Relaxed structures: Li2TaNbO6

A uniaxial stress strained Li2TaNbO6 along [010]. Positive strain is tensile. Indices refer to the conventional cell of the ordered crystal (C2). The atoms and the rest of the lattice relaxed, so that the only stress is the imposed one.

Li2TaNbO6 (C2), -0.5% uniaxial strain along [010], relaxed in PBE (VASP):
{"group": "C2", "cell": {"a": 5.107, "b": 9.674, "c": 5.146, "beta": 100.83}, "sites": [["Li", "2b", 0, 0.3312, 0.5], ["Li", "2b", 0, 0.6701, 0.5], ["Nb", "2a", 0, 0.8432, 0], ["O", "4c", 0.1903, 0.9996, 0.2009], ["O", "4c", 0.2466, 0.7915, 0.7668], ["O", "4c", 0.2469, 0.2081, 0.7646], ["Ta", "2a", 0, 0.1569, 0]]}

Li2TaNbO6 (C2), +1% uniaxial strain along [010], other dimensions held, relaxed in PBE (VASP):
{"group": "C2", "cell": {"a": 5.098, "b": 9.82, "c": 5.146, "beta": 100.52}, "sites": [["Li", "2b", 0, 0.3292, 0.5], ["Li", "2b", 0, 0.6719, 0.5], ["Nb", "2a", 0, 0.8444, 0], ["O", "4c", 0.1893, 0.9997, 0.1985], ["O", "4c", 0.2451, 0.7897, 0.7674], ["O", "4c", 0.2454, 0.21, 0.7648], ["Ta", "2a", 0, 0.1558, 0]]}
